Relaxed structures: MnFe2

A uniaxial stress strained MnFe2 along [100]. Positive strain is tensile. Indices refer to the conventional cell of the ordered crystal (C2/m). On the cubic axes of the simpler crystal in which Mn and Fe aren't told apart, [100] is of the type <211>. The atoms and the rest of the lattice relaxed, so that the only stress is the imposed one.

MnFe2 (C2/m), spin-polarized, relaxed in PBEsol (Quantum ESPRESSO) (doubtful):
{"group": "C2/m", "cell": {"a": 4.27, "b": 2.43, "c": 6.002, "beta": 91.21}, "sites": [["Fe", "4i", 0.1622, 0.5, 0.6667], ["Mn", "2a", 0, 0, 0]]}

MnFe2 (C2/m), -0.75% uniaxial strain along [100], spin-polarized, relaxed in PBEsol (Quantum ESPRESSO) (doubtful):
{"group": "C2/m", "cell": {"a": 4.239, "b": 2.435, "c": 6.008, "beta": 90.98}, "sites": [["Fe", "4i", 0.1624, 0.5, 0.6668], ["Mn", "2a", 0, 0, 0]]}

MnFe2 (C2/m), -1.5% uniaxial strain along [100], spin-polarized, relaxed in PBEsol (Quantum ESPRESSO) (doubtful):
{"group": "C2/m", "cell": {"a": 4.207, "b": 2.439, "c": 6.012, "beta": 90.73}, "sites": [["Fe", "4i", 0.1627, 0.5, 0.6668], ["Mn", "2a", 0, 0, 0]]}

MnFe2 (C2/m), -2.25% uniaxial strain along [100], spin-polarized, relaxed in PBEsol (Quantum ESPRESSO) (doubtful):
{"group": "C2/m", "cell": {"a": 4.175, "b": 2.444, "c": 6.015, "beta": 90.48}, "sites": [["Fe", "4i", 0.1629, 0.5, 0.6668], ["Mn", "2a", 0, 0, 0]]}

MnFe2 (C2/m), -2.25% uniaxial strain along [100], other dimensions held, spin-polarized, relaxed in PBEsol (Quantum ESPRESSO) (doubtful):
{"group": "C2/m", "cell": {"a": 4.175, "b": 2.43, "c": 6.004, "beta": 91.14}, "sites": [["Fe", "4i", 0.1629, 0.5, 0.6668], ["Mn", "2a", 0, 0, 0]]}
